Relaxed structures: Ga3AlO6

In Ga3AlO6, one Ga atom in 12 (site 1 of 3) was replaced by Zn, Sn or Hg. All runs used one cell of 40 atoms, in which the atoms and the lattice relaxed.

Ga3AlO6 (R3), relaxed in r2SCAN+D3(BJ):
{"group": "R3", "cell": {"a": 4.917, "c": 13.286}, "sites": [["Al", "3a", 0, 0, 0.1496], ["Ga", "3a", 0, 0, 0.3585], ["Ga", "3a", 0, 0, 0.6448], ["Ga", "3a", 0, 0, 0.8547], ["O", "9b", 0.004, 0.3009, 0.2474], ["O", "9b", 0.0137, 0.697, 0.7501]]}

Zn substituting for Ga (site 1 of 3) in Ga3AlO6 (R3), 1 in 12, spin-polarized, relaxed in r2SCAN:
{"group": "R3", "cell": {"a": 9.873, "c": 13.337}, "sites": [["Al", "3a", 0, 0, 0.8505], ["Al", "9b", 0.0002, 0.4997, 0.8502], ["Ga", "3a", 0, 0, 0.3524], ["Ga", "3a", 0, 0, 0.6414], ["Ga", "9b", 0.0004, 0.5007, 0.1453], ["Ga", "9b", 0.0012, 0.5003, 0.3553], ["Ga", "9b", 0.0018, 0.502, 0.6416], ["O", "9b", 0.0014, 0.8517, 0.7527], ["O", "9b", 0.0023, 0.351, 0.7535], ["O", "9b", 0.0071, 0.1615, 0.2521], ["O", "9b", 0.0076, 0.6588, 0.2492], ["O", "9b", 0.0086, 0.1818, 0.5834], ["O", "9b", 0.0179, 0.8261, 0.0847], ["O", "9b", 0.1697, 0.6845, 0.086], ["O", "9b", 0.1742, 0.4917, 0.5837], ["Zn", "3a", 0, 0, 0.1425]]}

Zn substituting for Ga (site 1 of 3) in Ga3AlO6 (R3), 1 in 12, spin-polarized, relaxed in PBEsol:
{"group": "R3", "cell": {"a": 9.903, "c": 13.346}, "sites": [["Al", "3a", 0, 0, 0.8506], ["Al", "9b", 0.0004, 0.4997, 0.8503], ["Ga", "3a", 0, 0, 0.3523], ["Ga", "3a", 0, 0, 0.6409], ["Ga", "9b", 0.0005, 0.5008, 0.145], ["Ga", "9b", 0.001, 0.5003, 0.3555], ["Ga", "9b", 0.0018, 0.502, 0.6411], ["O", "9b", 0.0015, 0.8521, 0.7528], ["O", "9b", 0.0025, 0.3513, 0.7536], ["O", "9b", 0.0071, 0.1612, 0.2522], ["O", "9b", 0.0079, 0.6586, 0.2494], ["O", "9b", 0.0088, 0.1822, 0.5835], ["O", "9b", 0.0182, 0.8263, 0.0848], ["O", "9b", 0.1699, 0.685, 0.0861], ["O", "9b", 0.1743, 0.4914, 0.5837], ["Zn", "3a", 0, 0, 0.1419]]}

Zn substituting for Ga (site 1 of 3) in Ga3AlO6 (R3), 1 in 12, spin-polarized, relaxed in r2SCAN+D3(BJ):
{"group": "R3", "cell": {"a": 9.85, "c": 13.299}, "sites": [["Al", "3a", 0, 0, 0.8505], ["Al", "9b", 0.0002, 0.4997, 0.8502], ["Ga", "3a", 0, 0, 0.3525], ["Ga", "3a", 0, 0, 0.6415], ["Ga", "9b", 0.0004, 0.5007, 0.1453], ["Ga", "9b", 0.001, 0.5001, 0.3553], ["Ga", "9b", 0.0018, 0.5021, 0.6415], ["O", "9b", 0.0015, 0.8517, 0.7527], ["O", "9b", 0.0023, 0.351, 0.7534], ["O", "9b", 0.0072, 0.1615, 0.2521], ["O", "9b", 0.0078, 0.6588, 0.2493], ["O", "9b", 0.0084, 0.1818, 0.5834], ["O", "9b", 0.0178, 0.8262, 0.0847], ["O", "9b", 0.1698, 0.6845, 0.086], ["O", "9b", 0.1742, 0.4917, 0.5836], ["Zn", "3a", 0, 0, 0.143]]}

Sn substituting for Ga (site 1 of 3) in Ga3AlO6 (R3), 1 in 12, relaxed in r2SCAN:
{"group": "R3", "cell": {"a": 9.974, "c": 13.402}, "sites": [["Al", "3a", 0, 0, 0.8515], ["Al", "9b", 0.1704, 0.3412, 0.184], ["Ga", "3a", 0, 0, 0.3589], ["Ga", "3a", 0, 0, 0.6432], ["Ga", "9b", 0.0058, 0.501, 0.3538], ["Ga", "9b", 0.165, 0.831, 0.9734], ["Ga", "9b", 0.1666, 0.832, 0.4776], ["O", "9b", 0.0012, 0.8529, 0.7534], ["O", "9b", 0.0023, 0.3517, 0.7542], ["O", "9b", 0.0082, 0.6838, 0.582], ["O", "9b", 0.0093, 0.1808, 0.5844], ["O", "9b", 0.0099, 0.1635, 0.2515], ["O", "9b", 0.0176, 0.8156, 0.0832], ["O", "9b", 0.1707, 0.6828, 0.0869], ["O", "9b", 0.1738, 0.4921, 0.5848], ["Sn", "3a", 0, 0, 0.1383]]}

Sn substituting for Ga (site 1 of 3) in Ga3AlO6 (R3), 1 in 12, relaxed in PBEsol:
{"group": "R3", "cell": {"a": 10.002, "c": 13.421}, "sites": [["Al", "3a", 0, 0, 0.8514], ["Al", "9b", 0.1704, 0.3411, 0.1842], ["Ga", "3a", 0, 0, 0.3598], ["Ga", "3a", 0, 0, 0.6428], ["Ga", "9b", 0.0055, 0.5008, 0.3539], ["Ga", "9b", 0.1652, 0.8313, 0.973], ["Ga", "9b", 0.1669, 0.8321, 0.4773], ["O", "9b", 0.0015, 0.8533, 0.7533], ["O", "9b", 0.0024, 0.3523, 0.754], ["O", "9b", 0.0085, 0.6839, 0.5822], ["O", "9b", 0.0096, 0.1812, 0.5843], ["O", "9b", 0.0104, 0.1633, 0.2517], ["O", "9b", 0.0176, 0.8171, 0.0834], ["O", "9b", 0.1702, 0.6834, 0.0868], ["O", "9b", 0.1739, 0.4918, 0.5847], ["Sn", "3a", 0, 0, 0.1394]]}

Sn substituting for Ga (site 1 of 3) in Ga3AlO6 (R3), 1 in 12, relaxed in r2SCAN+D3(BJ):
{"group": "R3", "cell": {"a": 9.95, "c": 13.357}, "sites": [["Al", "3a", 0, 0, 0.8516], ["Al", "9b", 0.1704, 0.3411, 0.1841], ["Ga", "3a", 0, 0, 0.3584], ["Ga", "3a", 0, 0, 0.6432], ["Ga", "9b", 0.0058, 0.5011, 0.3539], ["Ga", "9b", 0.1651, 0.8309, 0.9734], ["Ga", "9b", 0.1665, 0.8321, 0.4776], ["O", "9b", 0.0011, 0.8529, 0.7534], ["O", "9b", 0.0024, 0.3517, 0.7542], ["O", "9b", 0.0082, 0.6839, 0.5821], ["O", "9b", 0.0093, 0.1809, 0.5845], ["O", "9b", 0.01, 0.1636, 0.2514], ["O", "9b", 0.0175, 0.8148, 0.0834], ["O", "9b", 0.1709, 0.6827, 0.0869], ["O", "9b", 0.1738, 0.4922, 0.585], ["Sn", "3a", 0, 0, 0.1374]]}

Hg substituting for Ga (site 1 of 3) in Ga3AlO6 (R3), 1 in 12, spin-polarized, relaxed in r2SCAN:
{"group": "R3", "cell": {"a": 9.964, "c": 13.391}, "sites": [["Al", "3a", 0, 0, 0.8519], ["Al", "9b", 0.1686, 0.3395, 0.1839], ["Ga", "3a", 0, 0, 0.3526], ["Ga", "3a", 0, 0, 0.643], ["Ga", "9b", 0.0002, 0.503, 0.6395], ["Ga", "9b", 0.0005, 0.5017, 0.1442], ["Ga", "9b", 0.0066, 0.5011, 0.3539], ["Hg", "3a", 0, 0, 0.1305], ["O", "9b", 0.0001, 0.8525, 0.7536], ["O", "9b", 0.0036, 0.3508, 0.7559], ["O", "9b", 0.0076, 0.684, 0.5811], ["O", "9b", 0.01, 0.181, 0.5847], ["O", "9b", 0.0111, 0.1692, 0.2559], ["O", "9b", 0.0194, 0.8079, 0.0815], ["O", "9b", 0.1728, 0.6828, 0.0871], ["O", "9b", 0.1741, 0.0156, 0.9194]]}

Hg substituting for Ga (site 1 of 3) in Ga3AlO6 (R3), 1 in 12, spin-polarized, relaxed in PBEsol:
{"group": "R3", "cell": {"a": 9.989, "c": 13.401}, "sites": [["Al", "3a", 0, 0, 0.8519], ["Al", "9b", 0.1685, 0.3392, 0.1839], ["Ga", "3a", 0, 0, 0.3528], ["Ga", "3a", 0, 0, 0.6425], ["Ga", "9b", 0.0004, 0.5028, 0.6393], ["Ga", "9b", 0.0004, 0.5016, 0.1439], ["Ga", "9b", 0.0063, 0.5011, 0.354], ["Hg", "3a", 0, 0, 0.1311], ["O", "9b", 0.0003, 0.8529, 0.7536], ["O", "9b", 0.0037, 0.3512, 0.7557], ["O", "9b", 0.0079, 0.6842, 0.5813], ["O", "9b", 0.0102, 0.1813, 0.5846], ["O", "9b", 0.0113, 0.1688, 0.2561], ["O", "9b", 0.0197, 0.8086, 0.0818], ["O", "9b", 0.1727, 0.6833, 0.0872], ["O", "9b", 0.1746, 0.0161, 0.9192]]}

Hg substituting for Ga (site 1 of 3) in Ga3AlO6 (R3), 1 in 12, spin-polarized, relaxed in r2SCAN+D3(BJ):
{"group": "R3", "cell": {"a": 9.941, "c": 13.349}, "sites": [["Al", "3a", 0, 0, 0.8519], ["Al", "9b", 0.1686, 0.3394, 0.1839], ["Ga", "3a", 0, 0, 0.3524], ["Ga", "3a", 0, 0, 0.6429], ["Ga", "9b", 0, 0.5028, 0.6396], ["Ga", "9b", 0.0006, 0.5017, 0.1441], ["Ga", "9b", 0.0066, 0.5012, 0.3539], ["Hg", "3a", 0, 0, 0.1302], ["O", "9b", 0, 0.8525, 0.7536], ["O", "9b", 0.0038, 0.351, 0.7558], ["O", "9b", 0.0077, 0.6841, 0.5812], ["O", "9b", 0.0099, 0.181, 0.5846], ["O", "9b", 0.0114, 0.1692, 0.2559], ["O", "9b", 0.0193, 0.8077, 0.0818], ["O", "9b", 0.1729, 0.6828, 0.0871], ["O", "9b", 0.1741, 0.0155, 0.9194]]}
